Relaxed structures: CuAlO2

One point defect at a time was put into strained CuAlO2: Al vacancy; Cu-on-Al antisite; Al-on-Cu antisite. The perfect cell has 28 atoms. Its lattice was held, and the atoms relaxed.

CuAlO2 (R-3m), under +0.8% of biaxial strain in the (0001) plane, relaxed in PBEsol (VASP):
{"group": "R-3m", "cell": {"a": 2.874, "c": 16.882}, "sites": [["Al", "3b", 0, 0, 0.5], ["Cu", "3a", 0, 0, 0], ["O", "6c", 0, 0, 0.1099]]}

A neutral Cu-on-Al antisite in CuAlO2 (R-3m), under +0.8% of biaxial strain in the (0001) plane, 28-atom cell, spin-polarized, relaxed in PBEsol (VASP):
{"group": "R-3", "cell": {"a": 7.603, "c": 16.882}, "sites": [["Al", "18f", 0.0471, 0.238, 0.1668], ["Cu", "3a", 0, 0, 0], ["Cu", "3b", 0, 0, 0.5], ["Cu", "18f", 0.049, 0.2439, 0.6669], ["O", "6c", 0, 0, 0.1099], ["O", "18f", 0.0464, 0.2372, 0.7762], ["O", "18f", 0.0506, 0.2515, 0.5588]]}

A neutral Al-on-Cu antisite in CuAlO2 (R-3m), under +0.8% of biaxial strain in the (0001) plane, 28-atom cell, relaxed in PBEsol (VASP):
{"group": "R-3", "cell": {"a": 7.603, "c": 16.882}, "sites": [["Al", "3a", 0, 0, 0], ["Al", "3b", 0, 0, 0.5], ["Al", "18f", 0.0478, 0.2385, 0.1684], ["Cu", "18f", 0.058, 0.2536, 0.6664], ["O", "6c", 0, 0, 0.1122], ["O", "18f", 0.0481, 0.2398, 0.7763], ["O", "18f", 0.0484, 0.2384, 0.5564]]}
